Relaxed structures: Zn4SnSiO8

One point defect at a time was put into Zn4SnSiO8: Zn vacancy; O interstitial. The perfect cell has 28 atoms. Its lattice was held, and the atoms relaxed.

Zn4SnSiO8 (I-4), relaxed in PBEsol (VASP):
{"group": "I-4", "cell": {"a": 7.163, "c": 6.751}, "sites": [["O", "8g", 0.0207, 0.7761, 0.6619], ["O", "8g", 0.0221, 0.6951, 0.1184], ["Si", "2c", 0, 0.5, 0.25], ["Sn", "2b", 0, 0, 0.5], ["Zn", "8g", 0.1422, 0.2496, 0.8891]]}

A neutral Zn vacancy in Zn4SnSiO8 (I-4), 28-atom cell, spin-polarized, relaxed in PBEsol (VASP):
27
Lattice="0 0 6.7509 -7.1625 0 0 0 -7.1625 0" pbc="T T T"
Sn -3.495 -3.56 0.047
O -4.97 -7.073 0.695
Zn -6.083 -5.402 0.728
Zn -0.962 -1.811 0.813
O -2.176 -0.188 0.827
O -5.16 -3.719 1.073
O -1.85 -3.46 1.053
Si -3.62 -0.056 1.664
O -0.07 -5.382 2.243
O -6.999 -1.47 2.324
O -3.61 -5.853 2.544
O -3.757 -1.478 2.533
Zn -5.454 -2.586 2.617
Sn -0.107 -6.97 3.344
Zn -4.531 -5.364 4.126
Zn -2.555 -1.852 4.058
O -5.783 -3.758 4.17
O -1.397 -3.33 4.341
O -5.658 -6.937 4.478
O -1.653 -0.16 4.479
Si -7.156 -3.595 5.106
O -3.756 -2.026 5.594
O -3.471 -5.203 5.729
Zn -5.362 -1.028 5.889
Zn -1.809 -6.152 6.03
O -0.137 -5.026 5.953
O -6.903 -2.239 6.055

A neutral O interstitial in Zn4SnSiO8 (I-4), 28-atom cell, relaxed in PBEsol (VASP):
29
Lattice="0 0 6.7509 -7.1625 0 0 0 -7.1625 0" pbc="T T T"
Sn -3.644 -3.611 0.04
Zn -1.044 -1.871 0.759
O -4.895 -7.124 0.859
O -2.109 -0.161 0.866
O -1.947 -3.572 1.008
Zn -5.996 -5.491 1.093
O -5.218 -3.737 1.168
Si -3.517 -0.072 1.75
O -7.038 -1.627 2.261
O -0.128 -5.568 2.495
O -3.61 -1.536 2.516
O -3.445 -5.831 2.639
Zn -1.845 -4.655 2.621
Zn -5.343 -2.479 2.637
Sn -0.035 -0.1 3.463
O -1.444 -3.332 4.052
Zn -4.775 -5.465 4.205
O -5.777 -3.706 4.153
Zn -2.675 -1.819 4.187
O -5.377 -0.19 4.189
O -1.665 -0.202 4.497
Si -0.049 -3.454 4.903
O -3.503 -5.162 5.62
O -0.463 -4.918 5.672
O -3.743 -1.964 5.768
O -7.047 -2.149 5.899
Zn -1.995 -6.254 6.01
O -6.444 -5.744 5.968
Zn -5.406 -0.958 6.001
